Relaxed structures: NaNO3

A uniaxial stress strained NaNO3 along [11-20]. Positive strain is tensile. The atoms and the rest of the lattice relaxed, so that the only stress is the imposed one.

NaNO3 (R-3c), -1% uniaxial strain along [11-20], relaxed in r2SCAN (VASP):
{"group": "C2/c", "cell": {"a": 8.813, "b": 5.016, "c": 6.152, "beta": 117.93}, "sites": [["N", "4e", 0, 0.2514, 0.75], ["Na", "4d", 0.25, 0.25, 0.5], ["O", "4e", 0, 0.4976, 0.25], ["O", "8f", 0.1238, 0.1261, 0.7501]]}

NaNO3 (R-3c), -1% uniaxial strain along [11-20], relaxed in PBEsol (VASP):
{"group": "C2/c", "cell": {"a": 8.891, "b": 5.062, "c": 6.224, "beta": 117.9}, "sites": [["N", "4e", 0, 0.2514, 0.75], ["Na", "4d", 0.25, 0.25, 0.5], ["O", "4e", 0, 0.4995, 0.25], ["O", "8f", 0.1229, 0.127, 0.7502]]}

NaNO3 (R-3c), -1% uniaxial strain along [11-20], relaxed in PBE (SIESTA):
{"group": "C2/c", "cell": {"a": 8.996, "b": 5.124, "c": 6.406, "beta": 117.43}, "sites": [["N", "4e", 0, 0.2515, 0.75], ["Na", "4d", 0.25, 0.25, 0.5], ["O", "4e", 0, 0.498, 0.25], ["O", "8f", 0.1237, 0.1265, 0.7503]]}

NaNO3 (R-3c), -0.5% uniaxial strain along [11-20], relaxed in r2SCAN (VASP):
{"group": "C2/c", "cell": {"a": 8.793, "b": 5.041, "c": 6.153, "beta": 118.15}, "sites": [["N", "4e", 0, 0.2507, 0.75], ["Na", "4d", 0.25, 0.25, 0.5], ["O", "4e", 0, 0.4996, 0.25], ["O", "8f", 0.124, 0.1259, 0.75]]}

NaNO3 (R-3c), -0.5% uniaxial strain along [11-20], relaxed in PBEsol (VASP):
{"group": "C2/c", "cell": {"a": 8.873, "b": 5.087, "c": 6.224, "beta": 118.11}, "sites": [["N", "4e", 0, 0.2507, 0.75], ["Na", "4d", 0.25, 0.25, 0.5], ["O", "4e", 0, 0.4986, 0.75], ["O", "8f", 0.1231, 0.1268, 0.7501]]}

NaNO3 (R-3c), -0.5% uniaxial strain along [11-20], relaxed in PBE (SIESTA):
{"group": "C2/c", "cell": {"a": 8.98, "b": 5.15, "c": 6.404, "beta": 117.65}, "sites": [["N", "4e", 0, 0.2507, 0.75], ["Na", "4d", 0.25, 0.25, 0.5], ["O", "4e", 0, 0.4999, 0.75], ["O", "8f", 0.1238, 0.1262, 0.7501]]}

NaNO3 (R-3c), +0.5% uniaxial strain along [11-20], relaxed in r2SCAN (VASP):
{"group": "C2/c", "cell": {"a": 8.759, "b": 5.092, "c": 6.155, "beta": 118.58}, "sites": [["N", "4e", 0, 0.2494, 0.75], ["Na", "4d", 0.25, 0.25, 0.5], ["O", "4e", 0, 0.4966, 0.75], ["O", "8f", 0.1244, 0.1257, 0.7499]]}

NaNO3 (R-3c), +0.5% uniaxial strain along [11-20], relaxed in PBEsol (VASP):
{"group": "C2/c", "cell": {"a": 8.839, "b": 5.138, "c": 6.225, "beta": 118.5}, "sites": [["N", "4e", 0, 0.2493, 0.75], ["Na", "4d", 0.25, 0.25, 0.5], ["O", "4e", 0, 0.4947, 0.75], ["O", "8f", 0.1235, 0.1265, 0.7499]]}

NaNO3 (R-3c), +0.5% uniaxial strain along [11-20], relaxed in PBE (SIESTA):
{"group": "C2/c", "cell": {"a": 8.95, "b": 5.202, "c": 6.398, "beta": 118.0}, "sites": [["N", "4e", 0, 0.2493, 0.75], ["Na", "4d", 0.25, 0.25, 0.5], ["O", "4e", 0, 0.4959, 0.75], ["O", "8f", 0.1241, 0.1258, 0.7498]]}

NaNO3 (R-3c), +1% uniaxial strain along [11-20], relaxed in r2SCAN (VASP):
{"group": "C2/c", "cell": {"a": 8.743, "b": 5.117, "c": 6.156, "beta": 118.77}, "sites": [["N", "4e", 0, 0.2488, 0.75], ["Na", "4d", 0.25, 0.25, 0.5], ["O", "4e", 0, 0.4948, 0.75], ["O", "8f", 0.1246, 0.1256, 0.7498]]}

NaNO3 (R-3c), +1% uniaxial strain along [11-20], relaxed in PBEsol (VASP):
{"group": "C2/c", "cell": {"a": 8.823, "b": 5.164, "c": 6.225, "beta": 118.69}, "sites": [["N", "4e", 0, 0.2487, 0.75], ["Na", "4d", 0.25, 0.25, 0.5], ["O", "4e", 0, 0.4929, 0.75], ["O", "8f", 0.1237, 0.1264, 0.7498]]}

NaNO3 (R-3c), +1% uniaxial strain along [11-20], relaxed in PBE (SIESTA):
{"group": "C2/c", "cell": {"a": 8.934, "b": 5.228, "c": 6.397, "beta": 118.17}, "sites": [["N", "4e", 0, 0.2485, 0.75], ["Na", "4d", 0.25, 0.25, 0.5], ["O", "4e", 0, 0.4939, 0.75], ["O", "8f", 0.1243, 0.1256, 0.7497]]}

NaNO3 (R-3c), +1% uniaxial strain along [11-20], other dimensions held, relaxed in r2SCAN (VASP):
{"group": "C2/c", "cell": {"a": 8.776, "b": 5.117, "c": 6.154, "beta": 118.38}, "sites": [["N", "4e", 0, 0.251, 0.75], ["Na", "4d", 0.25, 0.25, 0.5], ["O", "4e", 0, 0.005, 0.75], ["O", "8f", 0.1243, 0.3742, 0.7501]]}

NaNO3 (R-3c), +1% uniaxial strain along [11-20], other dimensions held, relaxed in PBEsol (VASP):
{"group": "C2/c", "cell": {"a": 8.856, "b": 5.164, "c": 6.225, "beta": 118.31}, "sites": [["N", "4e", 0, 0.251, 0.75], ["Na", "4d", 0.25, 0.25, 0.5], ["O", "4e", 0, 0.0067, 0.75], ["O", "8f", 0.1233, 0.3732, 0.75]]}

NaNO3 (R-3c), +1% uniaxial strain along [11-20], other dimensions held, relaxed in PBE (SIESTA):
{"group": "C2/c", "cell": {"a": 8.965, "b": 5.228, "c": 6.401, "beta": 117.83}, "sites": [["N", "4e", 0, 0.2509, 0.75], ["Na", "4d", 0.25, 0.25, 0.5], ["O", "4e", 0, 0.0054, 0.75], ["O", "8f", 0.124, 0.3738, 0.7502]]}
